Relaxed structures: PbSi7C3Ge5

Hydrostatic pressure was applied to PbSi7C3Ge5. The atoms and the lattice relaxed at each pressure.

PbSi7C3Ge5 (R3m), relaxed in HSE06:
{"group": "R3m", "cell": {"a": 3.695, "c": 73.077}, "sites": [["C", "3a", 0, 0, 0.6504], ["C", "3a", 0, 0, 0.7819], ["C", "3a", 0, 0, 0.9054], ["Ge", "3a", 0, 0, 0.0319], ["Ge", "3a", 0, 0, 0.1554], ["Ge", "3a", 0, 0, 0.2789], ["Ge", "3a", 0, 0, 0.41], ["Ge", "3a", 0, 0, 0.5335], ["Pb", "3a", 0, 0, 0.9949], ["Si", "3a", 0, 0, 0.1228], ["Si", "3a", 0, 0, 0.2464], ["Si", "3a", 0, 0, 0.3774], ["Si", "3a", 0, 0, 0.501], ["Si", "3a", 0, 0, 0.6248], ["Si", "3a", 0, 0, 0.7559], ["Si", "3a", 0, 0, 0.8794]]}

PbSi7C3Ge5 (R3m), relaxed in HSE12:
{"group": "R3m", "cell": {"a": 3.688, "c": 72.94}, "sites": [["C", "3a", 0, 0, 0.6505], ["C", "3a", 0, 0, 0.7819], ["C", "3a", 0, 0, 0.9054], ["Ge", "3a", 0, 0, 0.0318], ["Ge", "3a", 0, 0, 0.1554], ["Ge", "3a", 0, 0, 0.2789], ["Ge", "3a", 0, 0, 0.41], ["Ge", "3a", 0, 0, 0.5335], ["Pb", "3a", 0, 0, 0.9949], ["Si", "3a", 0, 0, 0.1228], ["Si", "3a", 0, 0, 0.2464], ["Si", "3a", 0, 0, 0.3774], ["Si", "3a", 0, 0, 0.501], ["Si", "3a", 0, 0, 0.6249], ["Si", "3a", 0, 0, 0.7558], ["Si", "3a", 0, 0, 0.8794]]}

PbSi7C3Ge5 (R3m), at 4 GPa, relaxed in r2SCAN:
{"group": "R3m", "cell": {"a": 3.651, "c": 72.344}, "sites": [["C", "3a", 0, 0, 0.0945], ["C", "3a", 0, 0, 0.2179], ["C", "3a", 0, 0, 0.3497], ["Ge", "3a", 0, 0, 0.4667], ["Ge", "3a", 0, 0, 0.59], ["Ge", "3a", 0, 0, 0.7213], ["Ge", "3a", 0, 0, 0.8448], ["Ge", "3a", 0, 0, 0.968], ["Pb", "3a", 0, 0, 0.0049], ["Si", "3a", 0, 0, 0.1207], ["Si", "3a", 0, 0, 0.244], ["Si", "3a", 0, 0, 0.3753], ["Si", "3a", 0, 0, 0.499], ["Si", "3a", 0, 0, 0.6224], ["Si", "3a", 0, 0, 0.7537], ["Si", "3a", 0, 0, 0.8772]]}

PbSi7C3Ge5 (R3m), at 4 GPa, relaxed in PBEsol:
{"group": "R3m", "cell": {"a": 3.626, "c": 72.444}, "sites": [["C", "3a", 0, 0, 0.6504], ["C", "3a", 0, 0, 0.7824], ["C", "3a", 0, 0, 0.9057], ["Ge", "3a", 0, 0, 0.0318], ["Ge", "3a", 0, 0, 0.1549], ["Ge", "3a", 0, 0, 0.2783], ["Ge", "3a", 0, 0, 0.4101], ["Ge", "3a", 0, 0, 0.5333], ["Pb", "3a", 0, 0, 0.9952], ["Si", "3a", 0, 0, 0.1225], ["Si", "3a", 0, 0, 0.2459], ["Si", "3a", 0, 0, 0.3778], ["Si", "3a", 0, 0, 0.501], ["Si", "3a", 0, 0, 0.6248], ["Si", "3a", 0, 0, 0.7563], ["Si", "3a", 0, 0, 0.8797]]}

PbSi7C3Ge5 (R3m), at 4 GPa, relaxed in HSE06:
{"group": "R3m", "cell": {"a": 3.645, "c": 72.337}, "sites": [["C", "3a", 0, 0, 0.0944], ["C", "3a", 0, 0, 0.218], ["C", "3a", 0, 0, 0.3495], ["Ge", "3a", 0, 0, 0.4666], ["Ge", "3a", 0, 0, 0.5901], ["Ge", "3a", 0, 0, 0.7212], ["Ge", "3a", 0, 0, 0.8448], ["Ge", "3a", 0, 0, 0.9683], ["Pb", "3a", 0, 0, 0.005], ["Si", "3a", 0, 0, 0.1205], ["Si", "3a", 0, 0, 0.2441], ["Si", "3a", 0, 0, 0.3751], ["Si", "3a", 0, 0, 0.499], ["Si", "3a", 0, 0, 0.6226], ["Si", "3a", 0, 0, 0.7537], ["Si", "3a", 0, 0, 0.8773]]}

PbSi7C3Ge5 (R3m), at 4 GPa, relaxed in HSE12:
{"group": "R3m", "cell": {"a": 3.639, "c": 72.225}, "sites": [["C", "3a", 0, 0, 0.0944], ["C", "3a", 0, 0, 0.218], ["C", "3a", 0, 0, 0.3494], ["Ge", "3a", 0, 0, 0.4665], ["Ge", "3a", 0, 0, 0.5901], ["Ge", "3a", 0, 0, 0.7212], ["Ge", "3a", 0, 0, 0.8448], ["Ge", "3a", 0, 0, 0.9683], ["Pb", "3a", 0, 0, 0.005], ["Si", "3a", 0, 0, 0.1205], ["Si", "3a", 0, 0, 0.2441], ["Si", "3a", 0, 0, 0.3751], ["Si", "3a", 0, 0, 0.499], ["Si", "3a", 0, 0, 0.6226], ["Si", "3a", 0, 0, 0.7536], ["Si", "3a", 0, 0, 0.8773]]}

PbSi7C3Ge5 (R3m), at 8 GPa, relaxed in r2SCAN:
{"group": "R3m", "cell": {"a": 3.604, "c": 71.733}, "sites": [["C", "3a", 0, 0, 0.0944], ["C", "3a", 0, 0, 0.2178], ["C", "3a", 0, 0, 0.3496], ["Ge", "3a", 0, 0, 0.4668], ["Ge", "3a", 0, 0, 0.59], ["Ge", "3a", 0, 0, 0.7215], ["Ge", "3a", 0, 0, 0.8449], ["Ge", "3a", 0, 0, 0.9681], ["Pb", "3a", 0, 0, 0.0047], ["Si", "3a", 0, 0, 0.1206], ["Si", "3a", 0, 0, 0.2439], ["Si", "3a", 0, 0, 0.3752], ["Si", "3a", 0, 0, 0.499], ["Si", "3a", 0, 0, 0.6223], ["Si", "3a", 0, 0, 0.7538], ["Si", "3a", 0, 0, 0.8773]]}

PbSi7C3Ge5 (R3m), at 8 GPa, relaxed in PBEsol:
{"group": "R3m", "cell": {"a": 3.578, "c": 71.869}, "sites": [["C", "3a", 0, 0, 0.6504], ["C", "3a", 0, 0, 0.7825], ["C", "3a", 0, 0, 0.9059], ["Ge", "3a", 0, 0, 0.0317], ["Ge", "3a", 0, 0, 0.1547], ["Ge", "3a", 0, 0, 0.2781], ["Ge", "3a", 0, 0, 0.41], ["Ge", "3a", 0, 0, 0.5332], ["Pb", "3a", 0, 0, 0.9953], ["Si", "3a", 0, 0, 0.1224], ["Si", "3a", 0, 0, 0.2458], ["Si", "3a", 0, 0, 0.3778], ["Si", "3a", 0, 0, 0.5011], ["Si", "3a", 0, 0, 0.6249], ["Si", "3a", 0, 0, 0.7565], ["Si", "3a", 0, 0, 0.8798]]}

PbSi7C3Ge5 (R3m), at 8 GPa, relaxed in HSE06:
{"group": "R3m", "cell": {"a": 3.602, "c": 71.724}, "sites": [["C", "3a", 0, 0, 0.6506], ["C", "3a", 0, 0, 0.7822], ["C", "3a", 0, 0, 0.9057], ["Ge", "3a", 0, 0, 0.0316], ["Ge", "3a", 0, 0, 0.1551], ["Ge", "3a", 0, 0, 0.2786], ["Ge", "3a", 0, 0, 0.4098], ["Ge", "3a", 0, 0, 0.5333], ["Pb", "3a", 0, 0, 0.9951], ["Si", "3a", 0, 0, 0.1227], ["Si", "3a", 0, 0, 0.2463], ["Si", "3a", 0, 0, 0.3775], ["Si", "3a", 0, 0, 0.501], ["Si", "3a", 0, 0, 0.6249], ["Si", "3a", 0, 0, 0.756], ["Si", "3a", 0, 0, 0.8796]]}

PbSi7C3Ge5 (R3m), at 8 GPa, relaxed in HSE12:
{"group": "R3m", "cell": {"a": 3.598, "c": 71.615}, "sites": [["C", "3a", 0, 0, 0.0943], ["C", "3a", 0, 0, 0.2179], ["C", "3a", 0, 0, 0.3494], ["Ge", "3a", 0, 0, 0.4666], ["Ge", "3a", 0, 0, 0.5902], ["Ge", "3a", 0, 0, 0.7213], ["Ge", "3a", 0, 0, 0.8449], ["Ge", "3a", 0, 0, 0.9684], ["Pb", "3a", 0, 0, 0.005], ["Si", "3a", 0, 0, 0.1204], ["Si", "3a", 0, 0, 0.2441], ["Si", "3a", 0, 0, 0.3751], ["Si", "3a", 0, 0, 0.499], ["Si", "3a", 0, 0, 0.6226], ["Si", "3a", 0, 0, 0.7536], ["Si", "3a", 0, 0, 0.8773]]}

PbSi7C3Ge5 (R3m), at 12 GPa, relaxed in r2SCAN:
{"group": "R3m", "cell": {"a": 3.562, "c": 71.235}, "sites": [["C", "3a", 0, 0, 0.6504], ["C", "3a", 0, 0, 0.7824], ["C", "3a", 0, 0, 0.9058], ["Ge", "3a", 0, 0, 0.0318], ["Ge", "3a", 0, 0, 0.1549], ["Ge", "3a", 0, 0, 0.2783], ["Ge", "3a", 0, 0, 0.4099], ["Ge", "3a", 0, 0, 0.5331], ["Pb", "3a", 0, 0, 0.9954], ["Si", "3a", 0, 0, 0.1226], ["Si", "3a", 0, 0, 0.2461], ["Si", "3a", 0, 0, 0.3777], ["Si", "3a", 0, 0, 0.501], ["Si", "3a", 0, 0, 0.6248], ["Si", "3a", 0, 0, 0.7562], ["Si", "3a", 0, 0, 0.8796]]}

PbSi7C3Ge5 (R3m), at 12 GPa, relaxed in PBEsol:
{"group": "R3m", "cell": {"a": 3.532, "c": 71.461}, "sites": [["C", "3a", 0, 0, 0.094], ["C", "3a", 0, 0, 0.2173], ["C", "3a", 0, 0, 0.3496], ["Ge", "3a", 0, 0, 0.4669], ["Ge", "3a", 0, 0, 0.5901], ["Ge", "3a", 0, 0, 0.7221], ["Ge", "3a", 0, 0, 0.8455], ["Ge", "3a", 0, 0, 0.9685], ["Pb", "3a", 0, 0, 0.0046], ["Si", "3a", 0, 0, 0.12], ["Si", "3a", 0, 0, 0.2434], ["Si", "3a", 0, 0, 0.3751], ["Si", "3a", 0, 0, 0.4988], ["Si", "3a", 0, 0, 0.6221], ["Si", "3a", 0, 0, 0.7544], ["Si", "3a", 0, 0, 0.8777]]}

PbSi7C3Ge5 (R3m), at 12 GPa, relaxed in HSE06:
{"group": "R3m", "cell": {"a": 3.561, "c": 71.227}, "sites": [["C", "3a", 0, 0, 0.6506], ["C", "3a", 0, 0, 0.7823], ["C", "3a", 0, 0, 0.9059], ["Ge", "3a", 0, 0, 0.0315], ["Ge", "3a", 0, 0, 0.1549], ["Ge", "3a", 0, 0, 0.2785], ["Ge", "3a", 0, 0, 0.4098], ["Ge", "3a", 0, 0, 0.5332], ["Pb", "3a", 0, 0, 0.9952], ["Si", "3a", 0, 0, 0.1226], ["Si", "3a", 0, 0, 0.2462], ["Si", "3a", 0, 0, 0.3775], ["Si", "3a", 0, 0, 0.501], ["Si", "3a", 0, 0, 0.6249], ["Si", "3a", 0, 0, 0.7561], ["Si", "3a", 0, 0, 0.8796]]}

PbSi7C3Ge5 (R3m), at 12 GPa, relaxed in HSE12:
{"group": "R3m", "cell": {"a": 3.559, "c": 71.105}, "sites": [["C", "3a", 0, 0, 0.6507], ["C", "3a", 0, 0, 0.7822], ["C", "3a", 0, 0, 0.9059], ["Ge", "3a", 0, 0, 0.0315], ["Ge", "3a", 0, 0, 0.155], ["Ge", "3a", 0, 0, 0.2786], ["Ge", "3a", 0, 0, 0.4097], ["Ge", "3a", 0, 0, 0.5333], ["Pb", "3a", 0, 0, 0.9951], ["Si", "3a", 0, 0, 0.1226], ["Si", "3a", 0, 0, 0.2463], ["Si", "3a", 0, 0, 0.3775], ["Si", "3a", 0, 0, 0.5011], ["Si", "3a", 0, 0, 0.6249], ["Si", "3a", 0, 0, 0.756], ["Si", "3a", 0, 0, 0.8796]]}
